Relaxed structures: Al5P2AsSb2

Biaxial strain was applied to Al5P2AsSb2 in the (0001) plane. Positive strain is tensile. Indices refer to the conventional cell of the ordered crystal (R3m). The atoms and the rest of the lattice relaxed, so that the only stress is the imposed one.

Al5P2AsSb2 (R3m), relaxed in r2SCAN (our DFT code):
{"group": "R3m", "cell": {"a": 4.095, "c": 50.36}, "sites": [["Al", "3a", 0, 0, 0.0012], ["Al", "3a", 0, 0, 0.2002], ["Al", "3a", 0, 0, 0.399], ["Al", "3a", 0, 0, 0.6069], ["Al", "3a", 0, 0, 0.7935], ["As", "3a", 0, 0, 0.05], ["P", "3a", 0, 0, 0.4463], ["P", "3a", 0, 0, 0.654], ["Sb", "3a", 0, 0, 0.2528], ["Sb", "3a", 0, 0, 0.8462]]}

Al5P2AsSb2 (R3m), relaxed in r2SCAN+SOC (our DFT code):
{"group": "R3m", "cell": {"a": 4.094, "c": 50.358}, "sites": [["Al", "3a", 0, 0, 0.2065], ["Al", "3a", 0, 0, 0.3931], ["Al", "3a", 0, 0, 0.601], ["Al", "3a", 0, 0, 0.7998], ["Al", "3a", 0, 0, 0.9988], ["As", "3a", 0, 0, 0.95], ["P", "3a", 0, 0, 0.346], ["P", "3a", 0, 0, 0.5537], ["Sb", "3a", 0, 0, 0.1538], ["Sb", "3a", 0, 0, 0.7472]]}

Al5P2AsSb2 (R3m), relaxed in HISS+SOC (our DFT code):
{"group": "R3m", "cell": {"a": 4.075, "c": 50.169}, "sites": [["Al", "3a", 0, 0, 0.2065], ["Al", "3a", 0, 0, 0.3932], ["Al", "3a", 0, 0, 0.6009], ["Al", "3a", 0, 0, 0.7998], ["Al", "3a", 0, 0, 0.9989], ["As", "3a", 0, 0, 0.95], ["P", "3a", 0, 0, 0.3461], ["P", "3a", 0, 0, 0.5537], ["Sb", "3a", 0, 0, 0.1537], ["Sb", "3a", 0, 0, 0.7472]]}

Al5P2AsSb2 (R3m), -1% biaxial strain in the (0001) plane, relaxed in r2SCAN (our DFT code):
{"group": "R3m", "cell": {"a": 4.054, "c": 50.609}, "sites": [["Al", "3a", 0, 0, 0.2065], ["Al", "3a", 0, 0, 0.3929], ["Al", "3a", 0, 0, 0.6008], ["Al", "3a", 0, 0, 0.7996], ["Al", "3a", 0, 0, 0.9987], ["As", "3a", 0, 0, 0.9501], ["P", "3a", 0, 0, 0.3461], ["P", "3a", 0, 0, 0.5539], ["Sb", "3a", 0, 0, 0.154], ["Sb", "3a", 0, 0, 0.7474]]}

Al5P2AsSb2 (R3m), -1% biaxial strain in the (0001) plane, relaxed in PBEsol (our DFT code):
{"group": "R3m", "cell": {"a": 4.044, "c": 50.522}, "sites": [["Al", "3a", 0, 0, 0.0012], ["Al", "3a", 0, 0, 0.2004], ["Al", "3a", 0, 0, 0.3992], ["Al", "3a", 0, 0, 0.6071], ["Al", "3a", 0, 0, 0.7935], ["As", "3a", 0, 0, 0.0499], ["P", "3a", 0, 0, 0.4462], ["P", "3a", 0, 0, 0.654], ["Sb", "3a", 0, 0, 0.2526], ["Sb", "3a", 0, 0, 0.8459]]}

Al5P2AsSb2 (R3m), -1% biaxial strain in the (0001) plane, relaxed in HSE06 (VASP):
{"group": "R3m", "cell": {"a": 4.048, "c": 50.582}, "sites": [["Al", "3a", 0, 0, 0.0013], ["Al", "3a", 0, 0, 0.2004], ["Al", "3a", 0, 0, 0.3992], ["Al", "3a", 0, 0, 0.6071], ["Al", "3a", 0, 0, 0.7935], ["As", "3a", 0, 0, 0.0499], ["P", "3a", 0, 0, 0.4461], ["P", "3a", 0, 0, 0.6539], ["Sb", "3a", 0, 0, 0.2526], ["Sb", "3a", 0, 0, 0.846]]}

Al5P2AsSb2 (R3m), -1% biaxial strain in the (0001) plane, relaxed in HISS+SOC (our DFT code):
{"group": "R3m", "cell": {"a": 4.035, "c": 50.419}, "sites": [["Al", "3a", 0, 0, 0.0013], ["Al", "3a", 0, 0, 0.2004], ["Al", "3a", 0, 0, 0.3992], ["Al", "3a", 0, 0, 0.607], ["Al", "3a", 0, 0, 0.7936], ["As", "3a", 0, 0, 0.0499], ["P", "3a", 0, 0, 0.4462], ["P", "3a", 0, 0, 0.6538], ["Sb", "3a", 0, 0, 0.2526], ["Sb", "3a", 0, 0, 0.8461]]}

Al5P2AsSb2 (R3m), -2% biaxial strain in the (0001) plane, relaxed in r2SCAN (our DFT code):
{"group": "R3m", "cell": {"a": 4.013, "c": 50.866}, "sites": [["Al", "3a", 0, 0, 0.0014], ["Al", "3a", 0, 0, 0.2005], ["Al", "3a", 0, 0, 0.3993], ["Al", "3a", 0, 0, 0.6073], ["Al", "3a", 0, 0, 0.7936], ["As", "3a", 0, 0, 0.0498], ["P", "3a", 0, 0, 0.446], ["P", "3a", 0, 0, 0.6539], ["Sb", "3a", 0, 0, 0.2524], ["Sb", "3a", 0, 0, 0.8458]]}

Al5P2AsSb2 (R3m), -2% biaxial strain in the (0001) plane, relaxed in PBEsol (our DFT code):
{"group": "R3m", "cell": {"a": 4.003, "c": 50.803}, "sites": [["Al", "3a", 0, 0, 0.0014], ["Al", "3a", 0, 0, 0.2005], ["Al", "3a", 0, 0, 0.3994], ["Al", "3a", 0, 0, 0.6073], ["Al", "3a", 0, 0, 0.7936], ["As", "3a", 0, 0, 0.0498], ["P", "3a", 0, 0, 0.4461], ["P", "3a", 0, 0, 0.6539], ["Sb", "3a", 0, 0, 0.2524], ["Sb", "3a", 0, 0, 0.8457]]}

Al5P2AsSb2 (R3m), -2% biaxial strain in the (0001) plane, relaxed in HSE06 (VASP):
{"group": "R3m", "cell": {"a": 4.007, "c": 50.839}, "sites": [["Al", "3a", 0, 0, 0.0014], ["Al", "3a", 0, 0, 0.2005], ["Al", "3a", 0, 0, 0.3993], ["Al", "3a", 0, 0, 0.6073], ["Al", "3a", 0, 0, 0.7936], ["As", "3a", 0, 0, 0.0498], ["P", "3a", 0, 0, 0.446], ["P", "3a", 0, 0, 0.6539], ["Sb", "3a", 0, 0, 0.2525], ["Sb", "3a", 0, 0, 0.8458]]}

Al5P2AsSb2 (R3m), -2% biaxial strain in the (0001) plane, relaxed in HISS+SOC (our DFT code):
{"group": "R3m", "cell": {"a": 3.994, "c": 50.677}, "sites": [["Al", "3a", 0, 0, 0.0014], ["Al", "3a", 0, 0, 0.2005], ["Al", "3a", 0, 0, 0.3993], ["Al", "3a", 0, 0, 0.6072], ["Al", "3a", 0, 0, 0.7937], ["As", "3a", 0, 0, 0.0497], ["P", "3a", 0, 0, 0.446], ["P", "3a", 0, 0, 0.6538], ["Sb", "3a", 0, 0, 0.2524], ["Sb", "3a", 0, 0, 0.8459]]}

Al5P2AsSb2 (R3m), -3% biaxial strain in the (0001) plane, relaxed in r2SCAN (our DFT code):
{"group": "R3m", "cell": {"a": 3.972, "c": 51.128}, "sites": [["Al", "3a", 0, 0, 0.0016], ["Al", "3a", 0, 0, 0.2007], ["Al", "3a", 0, 0, 0.3994], ["Al", "3a", 0, 0, 0.6074], ["Al", "3a", 0, 0, 0.7938], ["As", "3a", 0, 0, 0.0496], ["P", "3a", 0, 0, 0.4459], ["P", "3a", 0, 0, 0.6538], ["Sb", "3a", 0, 0, 0.2523], ["Sb", "3a", 0, 0, 0.8456]]}

Al5P2AsSb2 (R3m), -3% biaxial strain in the (0001) plane, relaxed in PBEsol (our DFT code):
{"group": "R3m", "cell": {"a": 3.962, "c": 51.136}, "sites": [["Al", "3a", 0, 0, 0.2065], ["Al", "3a", 0, 0, 0.3922], ["Al", "3a", 0, 0, 0.6005], ["Al", "3a", 0, 0, 0.7992], ["Al", "3a", 0, 0, 0.9984], ["As", "3a", 0, 0, 0.9504], ["P", "3a", 0, 0, 0.3461], ["P", "3a", 0, 0, 0.5541], ["Sb", "3a", 0, 0, 0.1547], ["Sb", "3a", 0, 0, 0.7478]]}

Al5P2AsSb2 (R3m), -3% biaxial strain in the (0001) plane, relaxed in r2SCAN+SOC (our DFT code):
{"group": "R3m", "cell": {"a": 3.971, "c": 51.131}, "sites": [["Al", "3a", 0, 0, 0.0016], ["Al", "3a", 0, 0, 0.2007], ["Al", "3a", 0, 0, 0.3994], ["Al", "3a", 0, 0, 0.6074], ["Al", "3a", 0, 0, 0.7937], ["As", "3a", 0, 0, 0.0496], ["P", "3a", 0, 0, 0.4459], ["P", "3a", 0, 0, 0.6538], ["Sb", "3a", 0, 0, 0.2522], ["Sb", "3a", 0, 0, 0.8456]]}

Al5P2AsSb2 (R3m), -3% biaxial strain in the (0001) plane, relaxed in HSE06 (VASP):
{"group": "R3m", "cell": {"a": 3.967, "c": 51.109}, "sites": [["Al", "3a", 0, 0, 0.0015], ["Al", "3a", 0, 0, 0.2007], ["Al", "3a", 0, 0, 0.3995], ["Al", "3a", 0, 0, 0.6075], ["Al", "3a", 0, 0, 0.7937], ["As", "3a", 0, 0, 0.0496], ["P", "3a", 0, 0, 0.4459], ["P", "3a", 0, 0, 0.6538], ["Sb", "3a", 0, 0, 0.2523], ["Sb", "3a", 0, 0, 0.8456]]}

Al5P2AsSb2 (R3m), -3% biaxial strain in the (0001) plane, relaxed in HISS+SOC (our DFT code):
{"group": "R3m", "cell": {"a": 3.953, "c": 50.943}, "sites": [["Al", "3a", 0, 0, 0.2062], ["Al", "3a", 0, 0, 0.3926], ["Al", "3a", 0, 0, 0.6005], ["Al", "3a", 0, 0, 0.7993], ["Al", "3a", 0, 0, 0.9985], ["As", "3a", 0, 0, 0.9504], ["P", "3a", 0, 0, 0.3463], ["P", "3a", 0, 0, 0.5541], ["Sb", "3a", 0, 0, 0.1543], ["Sb", "3a", 0, 0, 0.7478]]}

Al5P2AsSb2 (R3m), -3% biaxial strain in the (0001) plane, other dimensions held, relaxed in r2SCAN (our DFT code):
{"group": "R3m", "cell": {"a": 3.972, "c": 50.362}, "sites": [["Al", "3a", 0, 0, 0.0014], ["Al", "3a", 0, 0, 0.2006], ["Al", "3a", 0, 0, 0.3993], ["Al", "3a", 0, 0, 0.6074], ["Al", "3a", 0, 0, 0.7936], ["As", "3a", 0, 0, 0.0498], ["P", "3a", 0, 0, 0.446], ["P", "3a", 0, 0, 0.654], ["Sb", "3a", 0, 0, 0.2523], ["Sb", "3a", 0, 0, 0.8456]]}

Al5P2AsSb2 (R3m), -3% biaxial strain in the (0001) plane, other dimensions held, relaxed in PBEsol (our DFT code):
{"group": "R3m", "cell": {"a": 3.962, "c": 50.246}, "sites": [["Al", "3a", 0, 0, 0.2067], ["Al", "3a", 0, 0, 0.3924], ["Al", "3a", 0, 0, 0.6007], ["Al", "3a", 0, 0, 0.7994], ["Al", "3a", 0, 0, 0.9986], ["As", "3a", 0, 0, 0.9502], ["P", "3a", 0, 0, 0.3458], ["P", "3a", 0, 0, 0.5539], ["Sb", "3a", 0, 0, 0.1546], ["Sb", "3a", 0, 0, 0.7477]]}

Al5P2AsSb2 (R3m), -3% biaxial strain in the (0001) plane, other dimensions held, relaxed in HSE06 (VASP):
{"group": "R3m", "cell": {"a": 3.967, "c": 50.318}, "sites": [["Al", "3a", 0, 0, 0.0014], ["Al", "3a", 0, 0, 0.2006], ["Al", "3a", 0, 0, 0.3993], ["Al", "3a", 0, 0, 0.6074], ["Al", "3a", 0, 0, 0.7935], ["As", "3a", 0, 0, 0.0498], ["P", "3a", 0, 0, 0.446], ["P", "3a", 0, 0, 0.654], ["Sb", "3a", 0, 0, 0.2524], ["Sb", "3a", 0, 0, 0.8456]]}

Al5P2AsSb2 (R3m), -3% biaxial strain in the (0001) plane, other dimensions held, relaxed in HISS+SOC (our DFT code):
{"group": "R3m", "cell": {"a": 3.953, "c": 50.168}, "sites": [["Al", "3a", 0, 0, 0.2064], ["Al", "3a", 0, 0, 0.3927], ["Al", "3a", 0, 0, 0.6007], ["Al", "3a", 0, 0, 0.7994], ["Al", "3a", 0, 0, 0.9986], ["As", "3a", 0, 0, 0.9502], ["P", "3a", 0, 0, 0.3461], ["P", "3a", 0, 0, 0.5539], ["Sb", "3a", 0, 0, 0.1543], ["Sb", "3a", 0, 0, 0.7477]]}
